Computed properties of LaLuPS (R3m)

LaLuPS was modelled from LaYPS (R3m) by replacing Y by Lu.

Method
Structure relaxed by r2SCAN in our DFT code. Relaxed separately: PBEsol (our DFT code).

Computing times, on virtual CPUs of a shared AMD EPYC server
Method | k-points | One run
r2SCAN (our DFT code) | 10×10×10 | 58 s on 1 CPU
PBEsol (our DFT code) | 10×10×10 | 51 s on 1 CPU
SCAN (GPAW) | 10×10×10 | not given
rMS-RPBEl (VASP) | 10×10×10 | not given
HSE06 (our DFT code) | 8×8×8 | 74 s on 4 CPUs
One run is the wall time to compute the 4-atom cell from scratch, at fixed geometry with those k-points, plus any analysis of its bands, orbitals and charges, which differs between methods.

The formation energy's elemental references include orthorhombic P and the S8 molecule. The plasma energy is the unscreened one, from the bands' slopes on the Fermi surface, which was sampled on a fine grid of its own, and not on the k-mesh. It is not the plasmon's energy, which is shifted by transitions between bands. Among metals that have been measured, Drude fits to optical data mostly come within 10% of such values for simple and noble metals. They are up to about 40% lower for transition metals and their compounds, and lower still for strongly correlated ones. The mean over directions is a root mean square. The resistivity is only the part that phonons cause in a perfect, ordered crystal, by the Boltzmann equation with harmonic phonons and no thermal expansion. In tests, half of 74 compounds measured 1.1 to 2 times r2SCAN's value, or 1.2 to 2.1 times PBEsol's, in part from their defects. A quarter measured more, carbides often several times as much, and a few about a third less than was computed. The mean over directions is the inverse of the mean conductivity, and is near a polycrystal's value.

Structure
The crystal is trigonal, R3m (No. 160, hexagonal axes), with a = 4.023 Å, c = 19.983 Å. Its sites are P 3a (0, 0, 0.7556); S 3a (0, 0, 0.2392); Lu 3a (0, 0, 0.4948); La 3a (0, 0, 0.0001).

Stability
At 0 K, r2SCAN finds no imaginary vibration in a supercell of 256 atoms.

Properties
Property | r2SCAN | PBEsol
Formation energy (eV/atom) | −2.101 | −1.897
Volume per atom (Å³) | 23.34 | 22.45
Resistivity from phonons at 300 K (mean over directions), in μΩ cm | 16.8 | 14.8
Drude plasma energy (mean over directions), in eV | 4.71 | 4.80

It has no band gap in r2SCAN. It has none in HSE06 either.